Relaxed structures: Ga2TeS

One point defect at a time was put into a sheet of Ga2TeS: S vacancy; Ga vacancy (next to 1 Ga, 2 S and 1 Te); S-on-Te antisite. The perfect cell has 32 atoms. Its lattice was held, and the atoms relaxed.

A sheet of Ga2TeS, relaxed in r2SCAN+D3(BJ)-ATM:
32
Lattice="7.7131 6.5934 0 -7.7131 6.5934 0 0 0 18.2856" pbc="T T F"
Te -5.785 7.662 6.556
Te -1.928 7.662 6.556
Te 1.928 7.662 6.556
Te 5.785 7.662 6.556
S -3.857 4.379 6.997
S 0 4.379 6.997
S 3.857 4.379 6.997
S 0 10.973 6.997
Ga -1.928 3.335 7.931
Ga 1.928 3.335 7.931
Ga -3.857 6.517 7.934
Ga 0 6.517 7.934
Ga 3.857 6.517 7.934
Ga -1.928 9.928 7.931
Ga 1.928 9.928 7.931
Ga 0 13.11 7.934
Ga 0 0.077 10.352
Ga -1.928 3.259 10.354
Ga 1.928 3.259 10.354
Ga -3.857 6.67 10.352
Ga 0 6.67 10.352
Ga 3.857 6.67 10.352
Ga -1.928 9.852 10.354
Ga 1.928 9.852 10.354
S 0 2.214 11.289
S -3.857 8.807 11.289
S 0 8.807 11.289
S 3.857 8.807 11.289
Te -5.785 5.525 11.73
Te -1.928 5.525 11.73
Te 1.928 5.525 11.73
Te 5.785 5.525 11.73

A neutral S vacancy in a sheet of Ga2TeS, 32-atom cell, relaxed in r2SCAN:
31
Lattice="7.7427 6.6206 0 -7.7427 6.6206 0 0 0 18.2856" pbc="T T F"
Te -5.79 7.645 6.466
Te 5.79 7.645 6.466
Te -1.912 7.702 6.557
Te 1.912 7.702 6.557
S -3.866 4.376 7.064
S 0 4.365 7.068
S 3.866 4.376 7.064
S 0 11.082 7.084
Ga -1.935 3.243 7.886
Ga 1.935 3.243 7.886
Ga -3.86 6.559 7.916
Ga 3.86 6.559 7.916
Ga 0 0.025 7.992
Ga 0 6.542 7.958
Ga -1.911 9.971 7.961
Ga 1.911 9.971 7.961
Ga -1.971 3.048 10.336
Ga 1.971 3.048 10.336
Ga -3.837 6.677 10.343
Ga 3.837 6.677 10.343
Ga 0 0.762 10.355
Ga 0 6.654 10.383
Ga -1.866 9.943 10.388
Ga 1.866 9.943 10.388
S -3.785 8.82 11.308
S 0 8.813 11.347
S 3.785 8.82 11.308
Te -5.908 5.722 11.628
Te 5.908 5.722 11.628
Te -1.927 5.37 11.675
Te 1.927 5.37 11.675

A neutral S vacancy in a sheet of Ga2TeS, 32-atom cell, relaxed in PBEsol:
31
Lattice="7.6794 6.5685 0 -7.6794 6.5685 0 0 0 18.2856" pbc="T T F"
Te -5.743 7.577 6.445
Te 5.743 7.577 6.445
Te -1.893 7.645 6.542
Te 1.893 7.645 6.542
S -3.83 4.338 7.062
S 0 4.33 7.052
S 3.83 4.338 7.062
S 0 11.007 7.091
Ga -1.915 3.203 7.893
Ga 1.915 3.203 7.893
Ga -3.828 6.515 7.917
Ga 3.828 6.515 7.917
Ga 0 0.046 7.999
Ga 0 6.493 7.962
Ga -1.897 9.887 7.97
Ga 1.897 9.887 7.97
Ga 0 0.809 10.344
Ga -1.927 2.99 10.341
Ga 1.927 2.99 10.341
Ga -3.8 6.631 10.336
Ga 3.8 6.631 10.336
Ga 0 6.607 10.38
Ga -1.854 9.863 10.392
Ga 1.854 9.863 10.392
S -3.758 8.752 11.335
S 3.758 8.752 11.335
S 0 8.744 11.374
Te -5.877 5.696 11.617
Te 5.877 5.696 11.617
Te -1.912 5.312 11.669
Te 1.912 5.312 11.669

A neutral S vacancy in a sheet of Ga2TeS, 32-atom cell, relaxed in r2SCAN+D3(BJ)-ATM:
31
Lattice="7.7131 6.5934 0 -7.7131 6.5934 0 0 0 18.2856" pbc="T T F"
Te -5.768 7.612 6.464
Te 5.768 7.612 6.464
Te -1.904 7.672 6.556
Te 1.904 7.672 6.556
S 0 4.347 7.069
S -3.849 4.357 7.066
S 3.849 4.357 7.066
S 0 11.04 7.089
Ga -1.927 3.227 7.892
Ga 1.927 3.227 7.892
Ga -3.845 6.534 7.917
Ga 3.845 6.534 7.917
Ga 0 0.031 7.995
Ga 0 6.517 7.96
Ga -1.904 9.929 7.965
Ga 1.904 9.929 7.965
Ga -1.95 3.023 10.337
Ga 1.95 3.023 10.337
Ga -3.818 6.649 10.338
Ga 3.818 6.649 10.338
Ga 0 0.774 10.35
Ga 0 6.628 10.38
Ga -1.86 9.902 10.386
Ga 1.86 9.902 10.386
S -3.771 8.784 11.31
S 3.771 8.784 11.31
S 0 8.778 11.35
Te -5.888 5.705 11.622
Te 5.888 5.705 11.622
Te -1.918 5.342 11.671
Te 1.918 5.342 11.671

A neutral Ga vacancy (next to 1 Ga, 2 S and 1 Te) in a sheet of Ga2TeS, 32-atom cell, spin-polarized, relaxed in r2SCAN:
31
Lattice="7.7427 6.6206 0 -7.7427 6.6206 0 0 0 18.2856" pbc="T T F"
Te -2.032 7.811 6.471
Te 1.936 7.774 6.534
Te 5.903 7.811 6.471
S -3.882 4.498 7.022
S -0.018 4.476 7.046
S 3.889 4.476 7.046
S 0.01 11.119 7.022
Te -5.807 7.957 7.11
Ga -0.103 6.669 7.802
Ga 3.974 6.669 7.802
Ga 1.936 10.048 7.919
Ga -1.972 3.396 7.98
Ga -1.899 10.017 7.98
Ga -3.766 6.586 8.076
Ga 7.638 6.586 8.076
Ga 1.936 3.761 8.19
Ga -0.053 6.619 10.22
Ga 3.924 6.619 10.22
Ga 1.936 9.834 10.338
Ga -1.972 3.127 10.419
Ga -1.899 9.748 10.419
Ga -3.742 6.708 10.499
Ga 7.613 6.708 10.499
Te 1.936 4.866 10.641
S -0.164 2.158 11.333
S 0.099 8.705 11.256
S 3.772 8.705 11.256
S -3.707 8.779 11.333
Te -5.807 5.512 11.669
Te -1.826 5.421 11.772
Te 5.697 5.421 11.772

A neutral Ga vacancy (next to 1 Ga, 2 S and 1 Te) in a sheet of Ga2TeS, 32-atom cell, spin-polarized, relaxed in PBEsol (doubtful):
31
Lattice="7.6794 6.5685 0 -7.6794 6.5685 0 0 0 18.2856" pbc="T T F"
Te 1.92 7.713 6.543
Te -2.014 7.753 6.469
Te 5.854 7.753 6.469
S -0.019 4.431 7.031
S 3.858 4.431 7.031
S -3.848 4.466 6.984
S 0.009 11.034 6.984
Te -5.76 7.881 7.068
Ga -0.1 6.61 7.814
Ga 3.94 6.61 7.814
Ga 1.92 9.983 7.92
Ga -1.967 3.376 7.979
Ga -1.873 9.944 7.979
Ga -3.731 6.531 8.077
Ga 7.57 6.531 8.077
Ga 1.92 3.705 8.18
Ga -0.048 6.558 10.23
Ga 3.888 6.558 10.23
Ga 1.92 9.775 10.332
Ga -1.963 3.115 10.41
Ga -1.876 9.684 10.41
Ga -3.721 6.666 10.483
Ga 7.56 6.666 10.483
Te 1.92 4.742 10.648
S -0.142 2.169 11.344
S 0.099 8.638 11.276
S 3.741 8.638 11.276
S -3.697 8.738 11.344
Te -5.76 5.472 11.71
Te -1.816 5.386 11.799
Te 5.656 5.386 11.799

A neutral Ga vacancy (next to 1 Ga, 2 S and 1 Te) in a sheet of Ga2TeS, 32-atom cell, spin-polarized, relaxed in r2SCAN+D3(BJ)-ATM:
31
Lattice="7.7131 6.5934 0 -7.7131 6.5934 0 0 0 18.2856" pbc="T T F"
Te 1.928 7.74 6.538
Te -2.024 7.779 6.471
Te 5.881 7.779 6.471
S -3.867 4.477 7.016
S 0.01 11.071 7.016
S -0.017 4.455 7.051
S 3.874 4.455 7.051
Te -5.785 7.92 7.111
Ga -0.103 6.643 7.808
Ga 3.959 6.643 7.808
Ga 1.928 10.007 7.921
Ga -1.967 3.382 7.981
Ga -1.89 9.975 7.981
Ga -3.749 6.555 8.076
Ga 7.606 6.555 8.076
Ga 1.928 3.739 8.198
Ga -0.054 6.593 10.222
Ga 3.911 6.593 10.222
Ga 1.928 9.796 10.335
Ga -1.965 3.118 10.415
Ga -1.891 9.711 10.415
Ga -3.73 6.68 10.491
Ga 7.587 6.68 10.491
Te 1.928 4.839 10.642
S -0.151 2.157 11.321
S 0.098 8.671 11.26
S 3.758 8.671 11.26
S -3.706 8.75 11.321
Te -5.785 5.49 11.671
Te -1.82 5.402 11.776
Te 5.677 5.402 11.776

A neutral S-on-Te antisite in a sheet of Ga2TeS, 32-atom cell, relaxed in r2SCAN:
32
Lattice="7.7427 6.6206 0 -7.7427 6.6206 0 0 0 18.2856" pbc="T T F"
Te 1.936 7.709 6.532
Te -5.807 7.685 6.592
Te -1.937 7.694 6.576
Te 5.809 7.694 6.576
S -3.871 4.412 7.032
S -0.011 4.389 6.985
S 3.882 4.389 6.985
S 0 11.033 7.032
Ga -1.941 3.347 7.948
Ga 1.936 3.36 7.914
Ga 0.015 6.536 7.913
Ga 3.857 6.536 7.913
Ga -1.93 9.968 7.948
Ga 1.936 9.968 7.946
Ga -3.864 6.554 7.975
Ga -0.008 13.175 7.975
Ga 1.936 3.375 10.34
Ga 0.091 6.629 10.339
Ga 3.781 6.629 10.339
Ga -0.012 0.115 10.402
Ga -1.954 3.254 10.38
Ga -3.859 6.735 10.402
Ga -1.917 9.875 10.38
Ga 1.936 9.873 10.374
S 0.022 2.284 11.31
S 1.936 5.54 11.332
S 0.032 8.782 11.295
S 3.839 8.782 11.295
S -3.894 8.904 11.31
Te -5.807 5.542 11.747
Te -1.882 5.546 11.74
Te 5.754 5.546 11.74

A neutral S-on-Te antisite in a sheet of Ga2TeS, 32-atom cell, relaxed in PBEsol:
32
Lattice="7.6794 6.5685 0 -7.6794 6.5685 0 0 0 18.2856" pbc="T T F"
Te 1.92 7.648 6.522
Te -5.76 7.625 6.581
Te -1.921 7.631 6.567
Te 5.761 7.631 6.567
S -3.84 4.377 7.013
S -0.011 4.352 6.966
S 3.851 4.352 6.966
S 0 10.945 7.013
Ga -1.925 3.321 7.949
Ga 1.92 3.334 7.917
Ga 0.016 6.484 7.919
Ga 3.823 6.484 7.919
Ga -1.915 9.889 7.949
Ga 1.92 9.888 7.948
Ga -3.833 6.504 7.979
Ga -0.007 13.072 7.979
Ga 1.92 3.351 10.34
Ga 0.091 6.574 10.338
Ga 3.748 6.574 10.338
Ga -0.011 0.117 10.397
Ga -1.941 3.227 10.376
Ga -3.829 6.686 10.397
Ga -1.899 9.796 10.376
Ga 1.92 9.795 10.37
S 0.022 2.27 11.329
S 0.031 8.713 11.313
S 3.809 8.713 11.313
S -3.862 8.838 11.329
S 1.92 5.497 11.355
Te -1.871 5.503 11.746
Te 5.711 5.503 11.746
Te -5.76 5.497 11.754

A neutral S-on-Te antisite in a sheet of Ga2TeS, 32-atom cell, relaxed in r2SCAN+D3(BJ)-ATM:
32
Lattice="7.7131 6.5934 0 -7.7131 6.5934 0 0 0 18.2856" pbc="T T F"
Te 1.928 7.677 6.532
Te -5.785 7.653 6.592
Te -1.93 7.662 6.576
Te 5.787 7.662 6.576
S -3.856 4.393 7.032
S -0.011 4.37 6.985
S 3.868 4.37 6.985
S 0 10.986 7.032
Ga 1.928 3.346 7.917
Ga 0.015 6.51 7.916
Ga 3.842 6.51 7.916
Ga 1.928 9.926 7.948
Ga -1.933 3.333 7.951
Ga -3.849 6.528 7.978
Ga -1.923 9.926 7.951
Ga -0.008 13.122 7.978
Ga 1.928 3.362 10.338
Ga 0.09 6.601 10.336
Ga 3.766 6.601 10.336
Ga -0.012 0.115 10.399
Ga -1.947 3.241 10.377
Ga -3.844 6.708 10.399
Ga -1.909 9.834 10.377
Ga 1.928 9.833 10.37
S 0.023 2.276 11.312
S 1.928 5.518 11.334
S 0.032 8.746 11.296
S 3.825 8.746 11.296
S -3.879 8.869 11.312
Te -5.785 5.519 11.745
Te -1.875 5.523 11.738
Te 5.732 5.523 11.738
